Relaxed structures: Cu2GeTe3

Biaxial strain was applied to Cu2GeTe3 in the (100) plane. Positive strain is tensile. Indices refer to the conventional cell of the ordered crystal (Imm2). The atoms and the rest of the lattice relaxed, so that the only stress is the imposed one.

Cu2GeTe3 (Imm2), -2% biaxial strain in the (100) plane, relaxed in PBEsol (VASP):
{"group": "Imm2", "cell": {"a": 4.359, "b": 12.309, "c": 5.748}, "sites": [["Cu", "4d", 0, 0.1678, 0.2681], ["Ge", "2b", 0, 0.5, 0.2433], ["Te", "2a", 0, 0, 0.0175], ["Te", "4d", 0, 0.3257, 0.988]]}

Cu2GeTe3 (Imm2), -1% biaxial strain in the (100) plane, relaxed in PBEsol (VASP):
{"group": "Imm2", "cell": {"a": 4.314, "b": 12.435, "c": 5.807}, "sites": [["Cu", "4d", 0, 0.1677, 0.2653], ["Ge", "2b", 0, 0.5, 0.2413], ["Te", "2a", 0, 0, 0.0194], ["Te", "4d", 0, 0.3259, 0.9908]]}

Cu2GeTe3 (Imm2), +1% biaxial strain in the (100) plane, relaxed in PBEsol (VASP):
{"group": "Imm2", "cell": {"a": 4.232, "b": 12.686, "c": 5.924}, "sites": [["Cu", "4d", 0, 0.1674, 0.2605], ["Ge", "2b", 0, 0.5, 0.2377], ["Te", "2a", 0, 0, 0.0228], ["Te", "4d", 0, 0.3261, 0.9958]]}

Cu2GeTe3 (Imm2), +2% biaxial strain in the (100) plane, relaxed in PBEsol (VASP):
{"group": "Imm2", "cell": {"a": 4.192, "b": 12.812, "c": 5.983}, "sites": [["Cu", "4d", 0, 0.1673, 0.7418], ["Ge", "2b", 0, 0.5, 0.7637], ["Te", "2a", 0, 0, 0.9755], ["Te", "4d", 0, 0.3261, 0.0021]]}

Cu2GeTe3 (Imm2), +2% biaxial strain in the (100) plane, other dimensions held, relaxed in PBEsol (VASP):
{"group": "Imm2", "cell": {"a": 4.272, "b": 12.812, "c": 5.983}, "sites": [["Cu", "4d", 0, 0.1676, 0.2603], ["Ge", "2b", 0, 0.5, 0.2379], ["Te", "2a", 0, 0, 0.0228], ["Te", "4d", 0, 0.3264, 0.9959]]}
